Relaxed structures: BiFeO3

Biaxial strain was applied to BiFeO3 in the (0001) plane. Positive strain is tensile. The atoms and the rest of the lattice relaxed, so that the only stress is the imposed one.

BiFeO3 (R3c), +3% biaxial strain in the (0001) plane, spin-polarized, relaxed in PBEsol (VASP):
{"group": "R3c", "cell": {"a": 5.711, "c": 13.319}, "sites": [["Bi", "6a", 0, 0, 0.4962], ["Fe", "6a", 0, 0, 0.2249], ["O", "18b", 0.102, 0.3511, 0.2853]]}

BiFeO3 (R3c), +3% biaxial strain in the (0001) plane, other dimensions held, spin-polarized, relaxed in PBEsol (VASP):
{"group": "R3c", "cell": {"a": 5.711, "c": 13.633}, "sites": [["Bi", "6a", 0, 0, 0.4996], ["Fe", "6a", 0, 0, 0.2244], ["O", "18b", 0.1042, 0.3504, 0.2843]]}
